Relaxed structures: C8H7SbO2

In C8H7SbO2, every O atom was replaced by S, Se or Te. Each began in the structure of C8H7SbO2, and the atoms and the lattice relaxed within its symmetry.

C8H7SbO2 (P21), relaxed in HSE06+D3 (VASP):
{"group": "P2_1", "cell": {"a": 4.554, "b": 7.831, "c": 12.385, "beta": 91.72}, "sites": [["C", "2a", 0.0048, 0.3115, 0.6868], ["C", "2a", 0.2189, 0.4956, 0.0667], ["C", "2a", 0.3277, 0.8258, 0.6996], ["C", "2a", 0.3294, 0.2033, 0.1282], ["C", "2a", 0.3724, 0.3782, 0.141], ["C", "2a", 0.381, 0.6506, 0.7092], ["C", "2a", 0.4506, 0.9386, 0.7736], ["C", "2a", 0.4513, 0.0898, 0.2029], ["H", "2a", 0.0725, 0.092, 0.4482], ["H", "2a", 0.075, 0.3046, 0.7735], ["H", "2a", 0.093, 0.4321, 0.0002], ["H", "2a", 0.1913, 0.8748, 0.6334], ["H", "2a", 0.1944, 0.1582, 0.0605], ["H", "2a", 0.4124, 0.9542, 0.1917], ["H", "2a", 0.4193, 0.0747, 0.7649], ["O", "2a", 0.1989, 0.7259, 0.3467], ["O", "2a", 0.2186, 0.6507, 0.0752], ["Sb", "2a", 0.2477, 0.4825, 0.5797]]}

C8H7SbS2 (P21), relaxed in rVV10 (our DFT code):
{"group": "P2_1", "cell": {"a": 4.475, "b": 8.622, "c": 12.561, "beta": 99.66}, "sites": [["C", "2a", 0.0017, 0.3073, 0.6749], ["C", "2a", 0.195, 0.8001, 0.6969], ["C", "2a", 0.2743, 0.5009, 0.0813], ["C", "2a", 0.3066, 0.2298, 0.1447], ["C", "2a", 0.3189, 0.9145, 0.7687], ["C", "2a", 0.3221, 0.6505, 0.7014], ["C", "2a", 0.4257, 0.3821, 0.152], ["C", "2a", 0.4307, 0.1155, 0.2175], ["H", "2a", 0.0058, 0.3272, 0.3624], ["H", "2a", 0.0759, 0.4595, 0.0248], ["H", "2a", 0.1101, 0.2045, 0.0828], ["H", "2a", 0.1459, 0.2881, 0.754], ["H", "2a", 0.2003, 0.0698, 0.4573], ["H", "2a", 0.2194, 0.0299, 0.7648], ["H", "2a", 0.331, 0.9996, 0.2115], ["S", "2a", 0.2806, 0.6905, 0.3679], ["S", "2a", 0.3625, 0.6868, 0.0807], ["Sb", "2a", 0.159, 0.4865, 0.5732]]}

C8H7SbS2 (P21), relaxed in HSE06+D3 (VASP):
{"group": "P2_1", "cell": {"a": 4.593, "b": 8.65, "c": 12.959, "beta": 99.34}, "sites": [["C", "2a", 0.1557, 0.2719, 0.8487], ["C", "2a", 0.191, 0.007, 0.9164], ["C", "2a", 0.2094, 0.3827, 0.777], ["C", "2a", 0.2684, 0.122, 0.8445], ["C", "2a", 0.3462, 0.1858, 0.3272], ["C", "2a", 0.378, 0.3463, 0.7001], ["C", "2a", 0.4446, 0.0876, 0.769], ["C", "2a", 0.4987, 0.1983, 0.698], ["H", "2a", 0.02, 0.299, 0.9075], ["H", "2a", 0.05, 0.0513, 0.9699], ["H", "2a", 0.1156, 0.4972, 0.7809], ["H", "2a", 0.2604, 0.9264, 0.4513], ["H", "2a", 0.3604, 0.6694, 0.3587], ["H", "2a", 0.4125, 0.2043, 0.2507], ["H", "2a", 0.4606, 0.4734, 0.2328], ["S", "2a", 0.1169, 0.3017, 0.3685], ["S", "2a", 0.2838, 0.8261, 0.923], ["Sb", "2a", 0.42, 0.5065, 0.5771]]}

C8H7SbSe2 (P21), relaxed in rVV10 (our DFT code):
{"group": "P2_1", "cell": {"a": 4.531, "b": 8.887, "c": 12.535, "beta": 98.1}, "sites": [["C", "2a", 0.0268, 0.3192, 0.673], ["C", "2a", 0.1956, 0.8031, 0.6958], ["C", "2a", 0.2783, 0.4855, 0.0825], ["C", "2a", 0.3126, 0.6564, 0.6978], ["C", "2a", 0.3212, 0.9112, 0.7683], ["C", "2a", 0.3226, 0.2254, 0.1494], ["C", "2a", 0.4317, 0.3752, 0.1536], ["C", "2a", 0.4473, 0.118, 0.2233], ["H", "2a", 0.0009, 0.8332, 0.6381], ["H", "2a", 0.0931, 0.443, 0.0248], ["H", "2a", 0.1327, 0.1968, 0.089], ["H", "2a", 0.1929, 0.2933, 0.7433], ["H", "2a", 0.2122, 0.0769, 0.452], ["H", "2a", 0.2266, 0.0241, 0.7667], ["H", "2a", 0.3533, 0.0047, 0.22], ["Sb", "2a", 0.1449, 0.4999, 0.5702], ["Se", "2a", 0.2788, 0.6913, 0.3604], ["Se", "2a", 0.3454, 0.686, 0.0853]]}

C8H7SbSe2 (P21), relaxed in HSE06+D3 (VASP):
{"group": "P2_1", "cell": {"a": 4.637, "b": 8.791, "c": 13.114, "beta": 99.61}, "sites": [["C", "2a", 0.1638, 0.2732, 0.8448], ["C", "2a", 0.1921, 0.014, 0.9126], ["C", "2a", 0.2205, 0.3811, 0.7739], ["C", "2a", 0.2734, 0.1248, 0.8419], ["C", "2a", 0.351, 0.1819, 0.3313], ["C", "2a", 0.3904, 0.3437, 0.6993], ["C", "2a", 0.4501, 0.0894, 0.7682], ["C", "2a", 0.4923, 0.6974, 0.3017], ["H", "2a", 0.028, 0.3013, 0.9021], ["H", "2a", 0.0565, 0.0583, 0.9661], ["H", "2a", 0.128, 0.494, 0.7764], ["H", "2a", 0.2391, 0.9212, 0.447], ["H", "2a", 0.3515, 0.6675, 0.3569], ["H", "2a", 0.4316, 0.2084, 0.2597], ["H", "2a", 0.457, 0.4765, 0.2327], ["Sb", "2a", 0.4395, 0.4987, 0.5773], ["Se", "2a", 0.1037, 0.3076, 0.3756], ["Se", "2a", 0.2792, 0.8179, 0.9199]]}

C8H7SbTe2 (P21), unstable to distortion according to a learned potential, relaxed in rVV10 (our DFT code):
{"group": "P2_1", "cell": {"a": 3.863, "b": 11.387, "c": 11.7, "beta": 98.22}, "sites": [["C", "2a", 0.2464, 0.2413, 0.1559], ["C", "2a", 0.2941, 0.7724, 0.6401], ["C", "2a", 0.3041, 0.4462, 0.0995], ["C", "2a", 0.3285, 0.147, 0.2302], ["C", "2a", 0.3762, 0.8675, 0.7133], ["C", "2a", 0.3928, 0.3541, 0.1818], ["C", "2a", 0.4059, 0.3756, 0.6882], ["C", "2a", 0.4382, 0.6604, 0.6671], ["H", "2a", 0.0605, 0.2293, 0.0774], ["H", "2a", 0.1092, 0.7847, 0.5612], ["H", "2a", 0.1244, 0.016, 0.4233], ["H", "2a", 0.1289, 0.4219, 0.0212], ["H", "2a", 0.2038, 0.0625, 0.2071], ["H", "2a", 0.2561, 0.953, 0.6919], ["H", "2a", 0.4385, 0.4213, 0.7716], ["Sb", "2a", 0.3177, 0.5112, 0.5494], ["Te", "2a", 0.0981, 0.7621, 0.3027], ["Te", "2a", 0.4515, 0.6168, 0.1077]]}
